Relaxed structures: HfTiAl4

One point defect at a time was put into HfTiAl4: Ti vacancy; Ti-on-Hf antisite. The perfect cell has 48 atoms. Its lattice was held, and the atoms relaxed.

HfTiAl4 (F-43m), relaxed in PBEsol:
{"group": "F-43m", "cell": {"a": 7.32}, "sites": [["Al", "16e", 0.125, 0.125, 0.375], ["Hf", "4a", 0, 0, 0], ["Ti", "4d", 0.25, 0.25, 0.75]]}

HfTiAl4 (F-43m), relaxed in r2SCAN+SOC:
{"group": "F-43m", "cell": {"a": 7.34}, "sites": [["Al", "16e", 0.1249, 0.1249, 0.3751], ["Hf", "4a", 0, 0, 0], ["Ti", "4d", 0.25, 0.25, 0.75]]}

A neutral Ti vacancy in HfTiAl4 (F-43m), 48-atom cell, relaxed in r2SCAN:
{"group": "F-43m", "cell": {"a": 14.684}, "sites": [["Al", "16e", 0.0622, 0.0622, 0.9378], ["Al", "16e", 0.0626, 0.0626, 0.4374], ["Al", "48h", 0.0604, 0.1865, 0.8135], ["Al", "48h", 0.0632, 0.1877, 0.3123], ["Hf", "16e", 0.1249, 0.1249, 0.1249], ["Hf", "16e", 0.1255, 0.1255, 0.6255], ["Ti", "4c", 0.25, 0.25, 0.25], ["Ti", "24f", 0, 0, 0.2497]]}

A neutral Ti vacancy in HfTiAl4 (F-43m), 48-atom cell, relaxed in PBEsol:
{"group": "F-43m", "cell": {"a": 14.64}, "sites": [["Al", "16e", 0.0622, 0.0622, 0.9378], ["Al", "16e", 0.0626, 0.0626, 0.4374], ["Al", "48h", 0.0606, 0.1866, 0.8134], ["Al", "48h", 0.0632, 0.1877, 0.3123], ["Hf", "16e", 0.1249, 0.1249, 0.1249], ["Hf", "16e", 0.1254, 0.1254, 0.6254], ["Ti", "4c", 0.25, 0.25, 0.25], ["Ti", "24f", 0, 0, 0.2496]]}

A neutral Ti vacancy in HfTiAl4 (F-43m), 48-atom cell, relaxed in r2SCAN+SOC:
{"group": "F-43m", "cell": {"a": 14.679}, "sites": [["Al", "16e", 0.0622, 0.0622, 0.9378], ["Al", "16e", 0.0626, 0.0626, 0.4374], ["Al", "48h", 0.0604, 0.1865, 0.8135], ["Al", "48h", 0.0632, 0.1877, 0.3123], ["Hf", "16e", 0.1249, 0.1249, 0.1249], ["Hf", "16e", 0.1255, 0.1255, 0.6255], ["Ti", "4c", 0.25, 0.25, 0.25], ["Ti", "24f", 0, 0, 0.2497]]}

A neutral Ti-on-Hf antisite in HfTiAl4 (F-43m), 48-atom cell, relaxed in r2SCAN:
{"group": "F-43m", "cell": {"a": 14.684}, "sites": [["Al", "16e", 0.1874, 0.1874, 0.8126], ["Al", "16e", 0.1875, 0.1875, 0.3125], ["Al", "48h", 0.0622, 0.0622, 0.8132], ["Al", "48h", 0.0625, 0.0625, 0.3122], ["Hf", "4b", 0, 0, 0.5], ["Hf", "24g", 0.0002, 0.25, 0.75], ["Ti", "4a", 0, 0, 0], ["Ti", "16e", 0.1243, 0.1243, 0.1243], ["Ti", "16e", 0.125, 0.125, 0.625]]}

A neutral Ti-on-Hf antisite in HfTiAl4 (F-43m), 48-atom cell, relaxed in PBEsol:
{"group": "F-43m", "cell": {"a": 14.64}, "sites": [["Al", "16e", 0.1874, 0.1874, 0.8126], ["Al", "16e", 0.1875, 0.1875, 0.3125], ["Al", "48h", 0.0621, 0.0621, 0.8133], ["Al", "48h", 0.0625, 0.0625, 0.3122], ["Hf", "4b", 0, 0, 0.5], ["Hf", "24g", 0.0002, 0.25, 0.75], ["Ti", "4a", 0, 0, 0], ["Ti", "16e", 0.1243, 0.1243, 0.1243], ["Ti", "16e", 0.125, 0.125, 0.625]]}

A neutral Ti-on-Hf antisite in HfTiAl4 (F-43m), 48-atom cell, relaxed in r2SCAN+SOC:
{"group": "F-43m", "cell": {"a": 14.679}, "sites": [["Al", "16e", 0.1874, 0.1874, 0.8126], ["Al", "16e", 0.1875, 0.1875, 0.3125], ["Al", "48h", 0.0622, 0.0622, 0.8132], ["Al", "48h", 0.0625, 0.0625, 0.3122], ["Hf", "4b", 0, 0, 0.5], ["Hf", "24g", 0.0001, 0.25, 0.75], ["Ti", "4a", 0, 0, 0], ["Ti", "16e", 0.1243, 0.1243, 0.1243], ["Ti", "16e", 0.125, 0.125, 0.625]]}
